Relaxed structures: Ca2AgZn5

One point defect at a time was put into Ca2AgZn5: Zn vacancy (8-fold site); Ag interstitial. The perfect cell has 32 atoms. Its lattice was held, and the atoms relaxed.

Ca2AgZn5 (P21/m), relaxed in r2SCAN:
{"group": "P2_1/m", "cell": {"a": 4.341, "b": 9.044, "c": 8.385, "beta": 105.0}, "sites": [["Ag", "2e", 0.4425, 0.75, 0.8869], ["Ca", "2a", 0, 0, 0], ["Ca", "2e", 0.1999, 0.25, 0.3992], ["Zn", "2e", 0.3967, 0.25, 0.7912], ["Zn", "4f", 0.1842, 0.6112, 0.3685], ["Zn", "4f", 0.3429, 0.518, 0.6863]]}

Ca2AgZn5 (P21/m), relaxed in PBEsol:
{"group": "P2_1/m", "cell": {"a": 4.302, "b": 9.0, "c": 8.298, "beta": 105.02}, "sites": [["Ag", "2e", 0.4453, 0.25, 0.8887], ["Ca", "2a", 0, 0, 0], ["Ca", "2e", 0.1982, 0.75, 0.3968], ["Zn", "2e", 0.3937, 0.75, 0.7891], ["Zn", "4f", 0.1853, 0.1111, 0.3706], ["Zn", "4f", 0.344, 0.0194, 0.6876]]}

Ca2AgZn5 (P21/m), relaxed in r2SCAN+SOC:
{"group": "P2_1/m", "cell": {"a": 4.339, "b": 9.048, "c": 8.381, "beta": 105.0}, "sites": [["Ag", "2e", 0.4425, 0.75, 0.8869], ["Ca", "2a", 0, 0, 0], ["Ca", "2e", 0.1997, 0.25, 0.399], ["Zn", "2e", 0.3968, 0.25, 0.7912], ["Zn", "4f", 0.1842, 0.6112, 0.3685], ["Zn", "4f", 0.3431, 0.518, 0.6864]]}

A neutral Zn vacancy (8-fold site) in Ca2AgZn5 (P21/m), 32-atom cell, relaxed in r2SCAN:
31
Lattice="-2.1706 8.0993 0 8.6824 0 0 -4.3412 0 -9.044" pbc="T T T"
Zn -2.183 2.449 -8.907
Zn 2.185 2.552 -8.869
Zn -2.121 5.053 -8.057
Zn 2.125 5.097 -8.047
Ag -2.181 0.888 -6.783
Ag 2.175 0.915 -6.783
Ca -0.01 3.189 -6.783
Ca 4.35 3.284 -6.783
Zn -0.014 6.409 -6.783
Zn -2.121 5.053 -5.509
Zn 2.125 5.097 -5.519
Zn -2.183 2.449 -4.659
Zn 2.185 2.552 -4.697
Ca 0.06 0.01 -4.496
Zn 4.344 5.605 -4.476
Ca 2.11 8.098 -4.512
Zn 0.001 5.63 -4.318
Zn -0.002 3.056 -3.567
Zn 4.342 2.934 -3.47
Zn 2.17 1.697 -2.292
Ca -2.17 4.879 -2.262
Ca 2.171 4.879 -2.26
Ag 4.343 7.195 -2.339
Zn 6.511 1.697 -2.23
Ag 0.002 7.195 -2.183
Zn 0.001 2.934 -1.052
Zn 4.34 3.056 -0.955
Zn 4.342 5.63 -0.204
Ca 4.401 0.01 -0.026
Zn 0.002 5.605 -0.046
Ca 6.451 8.098 -0.01

A neutral Zn vacancy (8-fold site) in Ca2AgZn5 (P21/m), 32-atom cell, relaxed in PBEsol:
31
Lattice="-2.1512 8.0147 0 8.6048 0 0 -4.3024 0 -9.0003" pbc="T T T"
Zn -2.16 2.395 -8.836
Zn 2.162 2.518 -8.816
Zn -2.101 4.971 -8.02
Zn 2.104 5.031 -8.007
Ag -2.166 0.79 -6.75
Ag 2.16 0.891 -6.75
Ca -0.013 3.124 -6.75
Ca 4.314 3.222 -6.75
Zn -0.013 6.322 -6.75
Zn -2.101 4.971 -5.48
Zn 2.104 5.031 -5.493
Zn -2.16 2.395 -4.664
Zn 2.162 2.518 -4.684
Ca 0.065 0.008 -4.477
Ca 4.237 0.008 -4.48
Zn 4.307 5.576 -4.462
Zn 0 5.579 -4.283
Zn 4.31 2.949 -3.476
Zn -0.007 3.031 -3.538
Zn 2.151 1.708 -2.276
Ca 2.152 4.853 -2.252
Ag 4.304 7.14 -2.331
Zn 6.453 1.708 -2.224
Ca -2.151 4.853 -2.248
Ag 0.002 7.14 -2.169
Zn 0.008 2.949 -1.024
Zn 4.295 3.031 -0.962
Zn 4.302 5.579 -0.217
Ca 4.368 0.008 -0.023
Ca 8.539 0.008 -0.02
Zn 0.004 5.576 -0.038

A neutral Zn vacancy (8-fold site) in Ca2AgZn5 (P21/m), 32-atom cell, relaxed in r2SCAN+SOC:
31
Lattice="-2.1695 8.0953 0 8.6781 0 0 -4.3391 0 -9.0483" pbc="T T T"
Zn -2.182 2.445 -8.912
Zn 2.184 2.55 -8.874
Zn -2.12 5.05 -8.061
Zn 2.125 5.094 -8.051
Ag -2.182 0.886 -6.786
Ag 2.174 0.915 -6.786
Ca -0.01 3.187 -6.786
Ca 4.349 3.278 -6.786
Zn -0.012 6.406 -6.786
Zn -2.12 5.05 -5.512
Zn 2.125 5.094 -5.521
Zn -2.182 2.445 -4.661
Zn 2.184 2.55 -4.698
Ca 0.06 0.01 -4.499
Ca 4.279 -0.001 -4.515
Zn 4.342 5.603 -4.476
Zn 0.001 5.627 -4.321
Zn -0.002 3.055 -3.568
Zn 4.341 2.934 -3.472
Zn 2.167 1.697 -2.293
Ca -2.169 4.878 -2.264
Ca 2.17 4.878 -2.26
Ag 4.341 7.192 -2.339
Zn 6.506 1.697 -2.231
Ag 0.002 7.192 -2.185
Zn 0.002 2.934 -1.052
Zn 4.337 3.055 -0.956
Zn 4.34 5.627 -0.203
Ca 4.399 0.01 -0.025
Ca 8.618 -0.001 -0.01
Zn 0.003 5.603 -0.048

A neutral Ag interstitial in Ca2AgZn5 (P21/m), 32-atom cell, relaxed in r2SCAN:
33
Lattice="-2.1706 8.0993 0 8.6824 0 0 -4.3412 0 -9.044" pbc="T T T"
Ca 2.16 8.03 -8.971
Zn -2.117 2.189 -8.882
Zn 2.15 2.436 -8.87
Ca -2.206 7.713 -8.354
Zn -2.107 4.7 -8.248
Zn 2.147 5.02 -8.015
Ca 4.343 3.198 -6.757
Ag 2.212 0.903 -6.706
Ca 0.015 3.17 -6.699
Zn -4.515 6.366 -6.704
Zn 0.126 6.375 -6.688
Ag -2.226 0.895 -6.621
Zn -2.175 5.223 -5.734
Zn 2.171 5.049 -5.472
Zn -2.182 2.672 -4.651
Zn 2.19 2.536 -4.641
Ca 2.143 8.034 -4.624
Ca -2.166 8.076 -4.413
Zn -0.055 5.531 -4.323
Zn 4.399 5.549 -4.321
Zn 0.013 3.032 -3.484
Zn 4.334 3.068 -3.452
Zn 1.87 1.679 -2.294
Zn 6.799 1.721 -2.282
Ca 2.159 4.955 -2.266
Ca -2.153 4.898 -2.212
Ag 0.041 7.172 -2.171
Ag 4.301 7.216 -2.231
Ag 4.339 0.942 -1.826
Zn 0.05 2.972 -0.898
Zn 4.296 3.288 -0.757
Zn 0 5.487 -0.086
Zn 4.372 5.691 -0.097

A neutral Ag interstitial in Ca2AgZn5 (P21/m), 32-atom cell, relaxed in PBEsol (doubtful: a reported test of magnetic order or of stability may not show what is said of it):
33
Lattice="-2.1512 8.0147 0 8.6048 0 0 -4.3024 0 -9.0003" pbc="T T T"
Zn -2.068 2.065 -8.852
Zn 2.115 2.359 -8.851
Ca 2.131 7.934 -8.922
Zn -2.092 4.571 -8.259
Ca -2.205 7.579 -8.244
Zn 2.109 4.918 -7.996
Ag 2.206 0.883 -6.675
Ca 0.013 3.112 -6.675
Ca 4.298 3.156 -6.743
Zn -4.529 6.297 -6.668
Zn 0.16 6.301 -6.654
Ag -2.225 0.887 -6.557
Zn -2.156 5.186 -5.763
Zn 2.138 4.988 -5.446
Zn 2.179 2.518 -4.649
Zn -2.173 2.705 -4.645
Ca 2.121 7.971 -4.551
Ca -2.143 8.008 -4.385
Zn -0.075 5.513 -4.289
Zn 4.374 5.478 -4.299
Zn 0.024 3.04 -3.473
Zn 4.287 3.025 -3.396
Zn 1.893 1.695 -2.315
Zn 6.754 1.714 -2.308
Ca 2.135 4.947 -2.268
Ca -2.13 4.86 -2.193
Ag 4.28 7.146 -2.237
Ag 0.04 7.125 -2.135
Ag 4.334 0.929 -1.721
Zn 0.073 2.949 -0.892
Zn 4.239 3.297 -0.753
Zn -0.007 5.439 -0.089
Zn 4.318 5.671 -0.103

A neutral Ag interstitial in Ca2AgZn5 (P21/m), 32-atom cell, relaxed in r2SCAN+SOC:
33
Lattice="-2.1695 8.0953 0 8.6781 0 0 -4.3391 0 -9.0483" pbc="T T T"
Ca 2.159 8.026 -8.975
Zn -2.116 2.19 -8.886
Zn 2.15 2.435 -8.872
Ca -2.204 7.713 -8.362
Zn -2.107 4.699 -8.248
Zn 2.145 5.017 -8.017
Ca 4.341 3.196 -6.759
Ag 2.212 0.903 -6.709
Ca 0.014 3.167 -6.702
Zn -4.51 6.362 -6.708
Zn 0.124 6.372 -6.692
Ag -2.223 0.894 -6.626
Zn -2.174 5.218 -5.734
Zn 2.17 5.044 -5.474
Zn -2.181 2.665 -4.652
Zn 2.188 2.533 -4.643
Ca 2.144 8.029 -4.629
Ca -2.166 8.072 -4.416
Zn -0.054 5.531 -4.324
Zn 4.396 5.549 -4.323
Zn 0.013 3.032 -3.485
Zn 4.332 3.068 -3.455
Zn 1.867 1.677 -2.294
Zn 6.798 1.72 -2.28
Ca 2.158 4.954 -2.265
Ca -2.152 4.898 -2.214
Ag 0.042 7.168 -2.172
Ag 4.298 7.212 -2.231
Ag 4.336 0.942 -1.832
Zn 0.05 2.972 -0.899
Zn 4.295 3.285 -0.758
Zn -0.001 5.486 -0.087
Zn 4.369 5.688 -0.097
